Relaxed structures: Mg4Au2In

In Mg4Au2In, every Au atom was replaced by Cu or Zn. Each began in the structure of Mg4Au2In, and the atoms and the lattice relaxed within its symmetry.

Mg4Au2In (R-3m), relaxed in BEEF-vdW (VASP):
{"group": "R-3m", "cell": {"a": 4.739, "c": 23.179}, "sites": [["Au", "6c", 0, 0, 0.2493], ["In", "3a", 0, 0, 0], ["Mg", "6c", 0, 0, 0.1313], ["Mg", "6c", 0, 0, 0.3889]]}

Mg4Cu2In (R-3m), relaxed in PBEsol (our DFT code):
{"group": "R-3m", "cell": {"a": 4.568, "c": 21.422}, "sites": [["Cu", "6c", 0, 0, 0.2597], ["In", "3a", 0, 0, 0], ["Mg", "6c", 0, 0, 0.1356], ["Mg", "6c", 0, 0, 0.3966]]}

Mg4Cu2In (R-3m), relaxed in BEEF-vdW (VASP):
{"group": "R-3m", "cell": {"a": 4.662, "c": 21.792}, "sites": [["Cu", "6c", 0, 0, 0.259], ["In", "3a", 0, 0, 0], ["Mg", "6c", 0, 0, 0.1359], ["Mg", "6c", 0, 0, 0.3986]]}

Mg4Zn2In (R-3m), relaxed in PBEsol (our DFT code):
{"group": "R-3m", "cell": {"a": 4.682, "c": 22.676}, "sites": [["In", "3a", 0, 0, 0], ["Mg", "6c", 0, 0, 0.132], ["Mg", "6c", 0, 0, 0.3901], ["Zn", "6c", 0, 0, 0.2526]]}

Mg4Zn2In (R-3m), relaxed in BEEF-vdW (VASP):
{"group": "R-3m", "cell": {"a": 4.769, "c": 23.235}, "sites": [["In", "3a", 0, 0, 0], ["Mg", "6c", 0, 0, 0.1319], ["Mg", "6c", 0, 0, 0.3918], ["Zn", "6c", 0, 0, 0.2515]]}

Mg4Zn2In (R-3m), held on the lattice of Mg4Au2In, relaxed in r2SCAN (our DFT code):
{"group": "R-3m", "cell": {"a": 4.663, "c": 22.552}, "sites": [["In", "3a", 0, 0, 0], ["Mg", "6c", 0, 0, 0.1316], ["Mg", "6c", 0, 0, 0.389], ["Zn", "6c", 0, 0, 0.2517]]}

Mg4Zn2In (R-3m), held on the lattice of Mg4Au2In, relaxed in PBEsol (our DFT code):
{"group": "R-3m", "cell": {"a": 4.656, "c": 22.393}, "sites": [["In", "3a", 0, 0, 0], ["Mg", "6c", 0, 0, 0.1324], ["Mg", "6c", 0, 0, 0.3912], ["Zn", "6c", 0, 0, 0.2534]]}

Mg4Zn2In (R-3m), held on the lattice of Mg4Au2In, relaxed in BEEF-vdW (VASP):
{"group": "R-3m", "cell": {"a": 4.739, "c": 23.179}, "sites": [["In", "3a", 0, 0, 0], ["Mg", "6c", 0, 0, 0.132], ["Mg", "6c", 0, 0, 0.3919], ["Zn", "6c", 0, 0, 0.2515]]}
